Computed properties of Zr4AlSiN2 (P-6m2)

This crystal was built from Ti4AlSiN2 (P-6m2) by replacing Ti by Zr.

Structure relaxed by r2SCAN in our DFT code. Relaxed separately: PBEsol (our DFT code) and the machine-learned potential PET-MAD-S 1.6.

Computing times, on virtual CPUs of a shared AMD EPYC server
Method | k-points | One run
r2SCAN (our DFT code) | 14×14×3 | 78 s on 1 CPU
PBEsol (our DFT code) | 14×14×3 | 48 s on 1 CPU
v2-sregTM (VASP) | 14×14×3 | not given
r2SCAN+rVV10 (VASP) | 14×14×3 | not given
HSE06 (our DFT code) | 11×11×3 | 45 s on 6 CPUs
PET-MAD-S 1.6 | n/a | under 1 s on 1 CPU
One run is the wall time to compute the 8-atom cell from scratch, at fixed geometry with those k-points, plus any analysis of its bands, orbitals and charges, which differs between methods.

The resistivity is only the part that phonons cause in a perfect, ordered crystal, by the Boltzmann equation with harmonic phonons and no thermal expansion. In tests, half of 74 compounds measured 1.1 to 2 times r2SCAN's value, or 1.2 to 2.1 times PBEsol's, in part from their defects. A quarter measured more, carbides often several times as much, and a few about a third less than was computed. The mean over directions is the inverse of the mean conductivity, and is near a polycrystal's value.

The crystal is hexagonal (P-6m2). Its primitive cell in extended XYZ format, in Å:
8
Lattice="3.2483 0 0 -1.6242 2.8131 0 0 0 13.9454" pbc="T T T"
N 1.624 0.938 3.591
N 1.624 0.938 10.355
Al 0 0 0
Si 0 1.875 6.973
Zr 0 0 4.882
Zr 0 0 9.063
Zr 0 1.875 2.319
Zr 0 1.875 11.626

Formation energy (eV/atom): r2SCAN gives −1.228, PBEsol gives −1.252, PET-MAD-S 1.6 gives −1.242
Volume per atom (Å³): r2SCAN gives 15.93, PBEsol gives 15.59, PET-MAD-S 1.6 gives 16.01
Resistivity from phonons at 300 K (mean over directions), in μΩ cm: r2SCAN gives 37.4, PBEsol gives 31.2
Bulk modulus (GPa): PBEsol gives 162, PET-MAD-S 1.6 gives 141

It has no band gap in r2SCAN, and the states at the Fermi level are mainly Zr d. It has none in HSE06 either.

At 0 K, r2SCAN finds no imaginary vibration in a supercell of 400 atoms, though PET-MAD-S 1.6 finds it unstable, with imaginary vibration in a supercell of 32 atoms (down to 150i cm⁻¹).